Relaxed structures: K2AuBi

In K2AuBi, one Bi atom in 8 was replaced by Si or Ge. All runs used one cell of 32 atoms, in which the atoms and the lattice relaxed.

K2AuBi (Cmcm), relaxed in HSE06:
{"group": "Cmcm", "cell": {"a": 10.726, "b": 8.029, "c": 6.731}, "sites": [["Au", "4a", 0, 0, 0], ["Bi", "4c", 0, 0.2697, 0.75], ["K", "8g", 0.1705, 0.328, 0.25]]}

K2AuBi (Cmcm), relaxed in PBEsol:
{"group": "Cmcm", "cell": {"a": 10.593, "b": 7.924, "c": 6.566}, "sites": [["Au", "4a", 0, 0, 0], ["Bi", "4c", 0, 0.2752, 0.75], ["K", "8g", 0.1706, 0.3243, 0.25]]}

K2AuBi (Cmcm), relaxed in r2SCAN:
{"group": "Cmcm", "cell": {"a": 10.661, "b": 7.941, "c": 6.727}, "sites": [["Au", "4a", 0, 0, 0], ["Bi", "4c", 0, 0.2732, 0.75], ["K", "8g", 0.1691, 0.3215, 0.25]]}

K2AuBi (Cmcm), relaxed in r2SCAN+D3(BJ)-ATM:
{"group": "Cmcm", "cell": {"a": 10.525, "b": 7.938, "c": 6.598}, "sites": [["Au", "4a", 0, 0, 0], ["Bi", "4c", 0, 0.276, 0.75], ["K", "8g", 0.1701, 0.3251, 0.25]]}

Si substituting for Bi in K2AuBi (Cmcm), 1 in 8, spin-polarized, relaxed in HSE06:
{"group": "Amm2", "cell": {"a": 10.632, "b": 13.444, "c": 15.99}, "sites": [["Au", "4d", 0, 0.1202, 0.8767], ["Au", "4d", 0, 0.1275, 0.3763], ["Au", "4e", 0.5, 0.1192, 0.1162], ["Au", "4e", 0.5, 0.1235, 0.6229], ["Bi", "2a", 0, 0, 0.2426], ["Bi", "2a", 0, 0, 0.7383], ["Bi", "2b", 0.5, 0, 0.4865], ["Bi", "4d", 0, 0.2462, 0.0108], ["Bi", "4e", 0.5, 0.2481, 0.2552], ["K", "4c", 0.1723, 0, 0.5389], ["K", "4c", 0.1773, 0, 0.0437], ["K", "4c", 0.3314, 0, 0.2872], ["K", "4c", 0.334, 0, 0.7946], ["K", "8f", 0.1701, 0.248, 0.7113], ["K", "8f", 0.3319, 0.2492, 0.9596], ["Si", "2b", 0.5, 0, 0.0043]]}

Si substituting for Bi in K2AuBi (Cmcm), 1 in 8, spin-polarized, relaxed in PBEsol:
{"group": "Amm2", "cell": {"a": 10.497, "b": 13.125, "c": 15.781}, "sites": [["Au", "4d", 0, 0.118, 0.8772], ["Au", "4d", 0, 0.1267, 0.376], ["Au", "4e", 0.5, 0.1178, 0.6237], ["Au", "4e", 0.5, 0.1211, 0.1167], ["Bi", "2a", 0, 0, 0.239], ["Bi", "2a", 0, 0, 0.7344], ["Bi", "2b", 0.5, 0, 0.4806], ["Bi", "4d", 0, 0.2463, 0.0126], ["Bi", "4e", 0.5, 0.2489, 0.757], ["K", "4c", 0.1735, 0, 0.5369], ["K", "4c", 0.1779, 0, 0.0418], ["K", "4c", 0.3313, 0, 0.2838], ["K", "4c", 0.3325, 0, 0.7956], ["K", "8f", 0.1699, 0.2477, 0.7131], ["K", "8f", 0.3326, 0.2488, 0.9617], ["Si", "2b", 0.5, 0, 0.0042]]}

Si substituting for Bi in K2AuBi (Cmcm), 1 in 8, spin-polarized, relaxed in r2SCAN:
{"group": "Amm2", "cell": {"a": 10.561, "b": 13.433, "c": 15.822}, "sites": [["Au", "4d", 0, 0.1192, 0.877], ["Au", "4d", 0, 0.1275, 0.3762], ["Au", "4e", 0.5, 0.1193, 0.1159], ["Au", "4e", 0.5, 0.1218, 0.6232], ["Bi", "2a", 0, 0, 0.2407], ["Bi", "2a", 0, 0, 0.7361], ["Bi", "2b", 0.5, 0, 0.4839], ["Bi", "4d", 0, 0.2461, 0.0122], ["Bi", "4e", 0.5, 0.2488, 0.2564], ["K", "4c", 0.171, 0, 0.5355], ["K", "4c", 0.1769, 0, 0.0405], ["K", "4c", 0.3328, 0, 0.2836], ["K", "4c", 0.3348, 0, 0.7925], ["K", "8f", 0.1684, 0.2479, 0.7147], ["K", "8f", 0.3334, 0.2492, 0.9627], ["Si", "2b", 0.5, 0, 0.0036]]}

Si substituting for Bi in K2AuBi (Cmcm), 1 in 8, spin-polarized, relaxed in r2SCAN+D3(BJ)-ATM:
{"group": "Amm2", "cell": {"a": 10.425, "b": 13.165, "c": 15.827}, "sites": [["Au", "4d", 0, 0.1203, 0.8771], ["Au", "4d", 0, 0.1266, 0.3758], ["Au", "4e", 0.5, 0.1212, 0.1158], ["Au", "4e", 0.5, 0.1226, 0.623], ["Bi", "2a", 0, 0, 0.2383], ["Bi", "2a", 0, 0, 0.7357], ["Bi", "2b", 0.5, 0, 0.4829], ["Bi", "4d", 0, 0.2474, 0.0136], ["Bi", "4e", 0.5, 0.2493, 0.2586], ["K", "4c", 0.1721, 0, 0.5379], ["K", "4c", 0.1779, 0, 0.0415], ["K", "4c", 0.3319, 0, 0.2851], ["K", "4c", 0.334, 0, 0.7949], ["K", "8f", 0.1696, 0.2481, 0.7127], ["K", "8f", 0.3323, 0.2489, 0.9606], ["Si", "2b", 0.5, 0, 0.0031]]}

Ge substituting for Bi in K2AuBi (Cmcm), 1 in 8, spin-polarized, relaxed in HSE06:
{"group": "Amm2", "cell": {"a": 10.637, "b": 13.456, "c": 16.003}, "sites": [["Au", "4d", 0, 0.1205, 0.8768], ["Au", "4d", 0, 0.1272, 0.3762], ["Au", "4e", 0.5, 0.1197, 0.1176], ["Au", "4e", 0.5, 0.1238, 0.6235], ["Bi", "2a", 0, 0, 0.2424], ["Bi", "2a", 0, 0, 0.7387], ["Bi", "2b", 0.5, 0, 0.4873], ["Bi", "4d", 0, 0.2467, 0.0108], ["Bi", "4e", 0.5, 0.2478, 0.2557], ["Ge", "2b", 0.5, 0, 0.9987], ["K", "4c", 0.172, 0, 0.5391], ["K", "4c", 0.1772, 0, 0.0436], ["K", "4c", 0.3314, 0, 0.2873], ["K", "4c", 0.3335, 0, 0.7932], ["K", "8f", 0.1701, 0.2482, 0.7115], ["K", "8f", 0.3319, 0.2498, 0.9599]]}

Ge substituting for Bi in K2AuBi (Cmcm), 1 in 8, spin-polarized, relaxed in PBEsol:
{"group": "Amm2", "cell": {"a": 10.494, "b": 13.133, "c": 15.793}, "sites": [["Au", "4d", 0, 0.118, 0.8774], ["Au", "4d", 0, 0.1261, 0.3762], ["Au", "4e", 0.5, 0.1182, 0.6243], ["Au", "4e", 0.5, 0.1207, 0.1178], ["Bi", "2a", 0, 0, 0.239], ["Bi", "2a", 0, 0, 0.7348], ["Bi", "2b", 0.5, 0, 0.4816], ["Bi", "4d", 0, 0.2466, 0.0125], ["Bi", "4e", 0.5, 0.2497, 0.7572], ["Ge", "2b", 0.5, 0, 0.9979], ["K", "4c", 0.1732, 0, 0.5371], ["K", "4c", 0.1783, 0, 0.042], ["K", "4c", 0.3313, 0, 0.2844], ["K", "4c", 0.3324, 0, 0.794], ["K", "8f", 0.1698, 0.2479, 0.7133], ["K", "8f", 0.3326, 0.2492, 0.962]]}

Ge substituting for Bi in K2AuBi (Cmcm), 1 in 8, spin-polarized, relaxed in r2SCAN:
{"group": "Amm2", "cell": {"a": 10.56, "b": 13.439, "c": 15.83}, "sites": [["Au", "4d", 0, 0.1194, 0.8772], ["Au", "4d", 0, 0.127, 0.3762], ["Au", "4e", 0.5, 0.1193, 0.1171], ["Au", "4e", 0.5, 0.1223, 0.6237], ["Bi", "2a", 0, 0, 0.2405], ["Bi", "2a", 0, 0, 0.7365], ["Bi", "2b", 0.5, 0, 0.4848], ["Bi", "4d", 0, 0.2465, 0.0122], ["Bi", "4e", 0.5, 0.2481, 0.2568], ["Ge", "2b", 0.5, 0, 0.9974], ["K", "4c", 0.1709, 0, 0.5359], ["K", "4c", 0.1774, 0, 0.0404], ["K", "4c", 0.3327, 0, 0.2841], ["K", "4c", 0.3346, 0, 0.7911], ["K", "8f", 0.1684, 0.2482, 0.7148], ["K", "8f", 0.3335, 0.2495, 0.963]]}

Ge substituting for Bi in K2AuBi (Cmcm), 1 in 8, spin-polarized, relaxed in r2SCAN+D3(BJ)-ATM:
{"group": "Amm2", "cell": {"a": 10.425, "b": 13.179, "c": 15.832}, "sites": [["Au", "4d", 0, 0.1195, 0.877], ["Au", "4d", 0, 0.1278, 0.3759], ["Au", "4e", 0.5, 0.121, 0.1173], ["Au", "4e", 0.5, 0.1223, 0.6237], ["Bi", "2a", 0, 0, 0.2393], ["Bi", "2a", 0, 0, 0.7351], ["Bi", "2b", 0.5, 0, 0.4834], ["Bi", "4d", 0, 0.2462, 0.0136], ["Bi", "4e", 0.5, 0.2489, 0.2588], ["Ge", "2b", 0.5, 0, 0.9971], ["K", "4c", 0.1715, 0, 0.5372], ["K", "4c", 0.1787, 0, 0.0422], ["K", "4c", 0.3321, 0, 0.2854], ["K", "4c", 0.3335, 0, 0.7936], ["K", "8f", 0.1695, 0.2482, 0.7128], ["K", "8f", 0.3325, 0.2491, 0.9611]]}
